Computed properties of HgGaF5 (Immm)

This crystal was built from ZnGaF5 (Immm) by replacing Zn by Hg.

Method
The geometry is from r2SCAN (VASP, 520 eV cutoff) under symmetry constraints. Single-point runs followed with the hybrid HSE06 (VASP). Values from PBEsol (GPAW) follow a separate relaxation.

Computing times, on virtual CPUs of a shared Intel Xeon server
Method | k-points | One run
r2SCAN (VASP) | 8×8×8 | not given
r2SCAN (GPAW) | 8×8×8 | 3.7 min on 6 CPUs
PBEsol (GPAW) | 8×8×8 | 1.8 min on 4 CPUs
HLE17 (VASP) | 8×8×8 | not given
r2SCANh (VASP) | 4×4×4 | not given
HSE06 (VASP) | 4×4×4 | not given
HSE06+BSE (VASP) | 7×7×7 | not given
One run is the wall time to compute the 7-atom cell from scratch, at fixed geometry with those k-points, plus any analysis of its bands, orbitals and charges, which differs between methods. The time of a method with +BSE in its name includes its semilocal bands and screening, but not the run whose gap it borrows.

A machine-learned potential finds that this structure, once disturbed, distorts and gains at least 7 meV per atom. Spin-orbit coupling is left out of the properties listed below, though the crystal holds Hg.

Structure
data_HgGaF5
_symmetry_space_group_name_H-M 'Immm'
_symmetry_Int_Tables_number 71
_cell_length_a 3.844
_cell_length_b 6.617
_cell_length_c 8.106
_cell_angle_alpha 90
_cell_angle_beta 90
_cell_angle_gamma 90
loop_
_atom_site_label
_atom_site_fract_x
_atom_site_fract_y
_atom_site_fract_z
F1 0 0.5 0
F2 0.5 0.2135 0
F3 0 0 0.2693
Hg1 0 0 0
Ga1 0 0 0.5

Ga has 6 F at 1.87 to 1.92 Å; Hg has 6 F at 2.18 to 2.39 Å.

Stability
At 0 K, the machine-learned potential MACE-MPA-0 finds it unstable, with imaginary vibration at the zone centre (down to 55i cm⁻¹).

Properties
Band gap (eV): r2SCAN gives 2.61, HSE06 gives 4.01, PBEsol gives 1.95
Formation energy (eV/atom): r2SCAN gives −2.310, PBEsol gives −2.082
Volume per atom (Å³): r2SCAN gives 14.73, PBEsol gives 14.95
Harmonic-mean electron mass (m_e): r2SCAN gives 0.437, PBEsol gives 0.381
Harmonic-mean hole mass (m_e): r2SCAN gives 1.58, PBEsol gives 1.66

In r2SCAN the gap is indirect; the valence edge is mainly F p and Hg d; the conduction edge is mainly Hg s and Ga s. Excitons were added by the Bethe-Salpeter equation (HSE06+BSE, in VASP), on r2SCAN bands moved rigidly to the gap of HSE06. In tests, such excitons' binding energies lay 10 to 90% above those of published calculations. The ions are held still. In a polar crystal their screening weakens the real binding, at times severalfold if it is well under 1 eV. The equation's k-mesh and limited bands can put its refractive index 5% off, or 10% near the absorption edge. HSE06's gap is often 1 to 3 eV too narrow in a wide-gap crystal, and about 1 eV in a thin film, which puts the excitons too low by as much, and an index up to 15% too high. In HSE06+BSE, the lowest direct exciton's binding energy is 1.17 eV and the mean refractive index at 589 nm is 1.62. The binding energy counts from the smallest direct gap, and that exciton is dark or weak.